Relaxed structures: W2MoSi6

One point defect at a time was put into W2MoSi6: Si vacancy (next to 3 Mo, 5 Si and 2 W); W vacancy. The perfect cell has 27 atoms. Its lattice was held, and the atoms relaxed.

A neutral Si vacancy (next to 3 Mo, 5 Si and 2 W) in W2MoSi6 (C2/m), 27-atom cell, relaxed in PBE (VASP):
26
Lattice="-1.613 4.8414 -3.9333 1.613 4.8414 3.9333 9.6773 0 0" pbc="T T T"
W 1.627 4.841 -3.914
Mo 8.059 4.841 -3.865
Si 3.207 3.229 -2.604
Si 3.207 6.454 -2.604
Si 4.842 4.841 -1.301
Si 8.086 4.841 -1.317
Si 1.594 4.841 -1.186
W 3.26 3.189 -0.028
W 6.451 3.225 -0.001
Mo 9.64 3.195 -0.019
W 3.26 6.494 -0.028
W 6.451 6.458 -0.001
Mo 9.64 6.488 -0.019
Si 8.074 1.628 1.31
Si 1.617 1.668 1.297
Si 4.776 4.841 1.301
Si 8.139 4.841 1.293
Si 1.617 8.015 1.297
Si 8.074 8.055 1.31
Si 6.451 3.23 2.622
Si 3.146 3.294 2.602
Si 9.758 3.277 2.6
Si 3.146 6.389 2.602
Si 9.758 6.406 2.6
Si 6.451 6.452 2.622
W 8.058 4.841 3.932

A neutral W vacancy in W2MoSi6 (C2/m), 27-atom cell, relaxed in PBE (VASP):
26
Lattice="-1.613 4.8414 -3.9333 1.613 4.8414 3.9333 9.6773 0 0" pbc="T T T"
W 1.602 4.841 -3.922
Si 1.623 1.645 -1.311
Si 4.882 1.569 -1.257
Si 8.012 1.582 -1.276
Si 1.601 4.841 -1.293
Si 4.826 4.841 -1.319
Si 8.086 4.841 -1.301
Si 1.623 8.038 -1.311
Si 4.882 8.114 -1.257
Si 8.012 8.101 -1.276
W 3.231 3.234 -0.017
W 6.451 3.25 0.003
Mo 9.67 3.231 0.015
W 3.231 6.449 -0.017
W 6.451 6.433 0.003
Mo 9.67 6.452 0.015
Si 1.594 1.645 1.309
Si 4.89 1.586 1.277
Si 8.03 1.566 1.259
Si 1.611 4.841 1.295
Si 4.816 4.841 1.303
Si 8.09 4.841 1.311
Si 1.594 8.038 1.309
Si 4.89 8.096 1.277
Si 8.03 8.117 1.259
Mo 1.631 4.841 3.922
